W2Re2SSe7 (Pm)

The starting structure is that of WSe2 (P6_3/mmc), with 1/8 of the Se replaced by S and 1/2 of the W replaced by Re in one ordered arrangement.

Our DFT code relaxed the cell in r2SCAN+D3(BJ), with our DFT code's soft PAW datasets, plane waves to 500 eV, Gaussian smearing of 0.1 eV. A copy was also relaxed with rVV10 (our DFT code).

Computing times, on virtual CPUs of a shared Intel Xeon (Granite Rapids) server
Method | k-points | One run
r2SCAN+D3(BJ) (our DFT code) | 5×9×2 | 2.4 min on 2 CPUs
r2SCAN+D3(BJ) (VASP) | 5×9×2 | not given
rVV10 (our DFT code) | 5×9×2 | 3.2 min on 1 CPU
r2SCAN+rVV10 (VASP) | 5×9×2 | not given
One run is the wall time to compute the 12-atom cell from scratch, at fixed geometry with those k-points, plus any analysis of its bands, orbitals and charges, which differs between methods.

The formation energy's elemental references include the S8 molecule. The density of states is a broadened average over interpolated bands, and can be 20% or more from the value at the Fermi level itself. The k-mesh alone can make changes of about 3% in the density of states, so its trend here is hardly resolved.

data_W2Re2SSe7
_symmetry_space_group_name_H-M 'Pm'
_symmetry_Int_Tables_number 6
_cell_length_a 5.719
_cell_length_b 3.242
_cell_length_c 12.988
_cell_angle_alpha 90
_cell_angle_beta 90.24
_cell_angle_gamma 90
loop_
_atom_site_label
_atom_site_fract_x
_atom_site_fract_y
_atom_site_fract_z
S1 0.8349 0.5 0.6246
Se1 0.8373 0.5 0.8818
Se2 0.6662 0 0.3874
Se3 0.6627 0 0.1161
Se4 0.3394 0 0.8674
Se5 0.1625 0.5 0.373
Se6 0.3364 0 0.6241
Se7 0.1607 0.5 0.1303
W1 0.6954 0 0.7459
W2 0.804 0.5 0.2516
Re1 0.1416 0.5 0.746
Re2 0.359 0 0.2518

Method | Formation energy (eV/atom) | Volume per atom (Å³) | Density of states within 0.4 eV of E_F (states/eV per atom)
r2SCAN+D3(BJ) | −0.432 | 20.07 | 0.36
rVV10 | −0.303 | 20.90 | 0.39

It has no band gap in r2SCAN+D3(BJ), and the states at the Fermi level are mainly Re d and W d.